Relaxed structures: KNbO3

In KNbO3, every K atom was replaced by Rb or Cs. Each began in the structure of KNbO3, and the atoms and the lattice relaxed within its symmetry.

KNbO3 (R3m), relaxed in MS-PBEl (VASP):
{"group": "R3m", "cell": {"a": 5.748, "c": 7.094}, "sites": [["K", "3a", 0, 0, 0.9986], ["Nb", "3a", 0, 0, 0.4823], ["O", "9b", 0.0058, 0.5029, 0.0197]]}

KNbO3 (R3m), relaxed in r2SCAN0 (VASP):
{"group": "R3m", "cell": {"a": 5.638, "c": 6.935}, "sites": [["K", "3a", 0, 0, 0.0011], ["Nb", "3a", 0, 0, 0.4884], ["O", "9b", 0.0028, 0.5014, 0.0169]]}

RbNbO3 (R3m), unstable to distortion according to a learned potential, relaxed in MS-PBEl (VASP):
{"group": "R3m", "cell": {"a": 5.863, "c": 7.25}, "sites": [["Nb", "3a", 0, 0, 0.4776], ["O", "9b", 0.0123, 0.5061, 0.0211], ["Rb", "3a", 0, 0, 0.9991]]}

RbNbO3 (R3m), unstable to distortion according to a learned potential, relaxed in r2SCAN0 (VASP):
{"group": "R3m", "cell": {"a": 5.736, "c": 7.065}, "sites": [["Nb", "3a", 0, 0, 0.4832], ["O", "9b", 0.0081, 0.504, 0.0185], ["Rb", "3a", 0, 0, 0.0013]]}

CsNbO3 (R3m), unstable to distortion according to a learned potential, relaxed in LDA (Quantum ESPRESSO):
{"group": "R3m", "cell": {"a": 5.833, "c": 7.169}, "sites": [["Cs", "3a", 0, 0, 0.0009], ["Nb", "3a", 0, 0, 0.4822], ["O", "9b", 0.0119, 0.5059, 0.019]]}

CsNbO3 (R3m), unstable to distortion according to a learned potential, relaxed in MS-PBEl (VASP):
{"group": "R3m", "cell": {"a": 6.107, "c": 7.58}, "sites": [["Cs", "3a", 0, 0, 0.9966], ["Nb", "3a", 0, 0, 0.4693], ["O", "9b", 0.0251, 0.5125, 0.0247]]}

CsNbO3 (R3m), unstable to distortion according to a learned potential, relaxed in r2SCAN0 (VASP):
{"group": "R3m", "cell": {"a": 5.954, "c": 7.352}, "sites": [["Cs", "3a", 0, 0, 0.9986], ["Nb", "3a", 0, 0, 0.4745], ["O", "9b", 0.0203, 0.5102, 0.0223]]}

RbNbO3 (R3m), held on the lattice of KNbO3, relaxed in MS-PBEl (VASP):
{"group": "R3m", "cell": {"a": 5.749, "c": 7.095}, "sites": [["Nb", "3a", 0, 0, 0.4824], ["O", "9b", 0.007, 0.5035, 0.0187], ["Rb", "3a", 0, 0, 0.0016]]}

RbNbO3 (R3m), held on the lattice of KNbO3, relaxed in r2SCAN0 (VASP):
{"group": "R3m", "cell": {"a": 5.638, "c": 6.934}, "sites": [["Nb", "3a", 0, 0, 0.4886], ["O", "9b", 0.0037, 0.5019, 0.016], ["Rb", "3a", 0, 0, 0.0036]]}
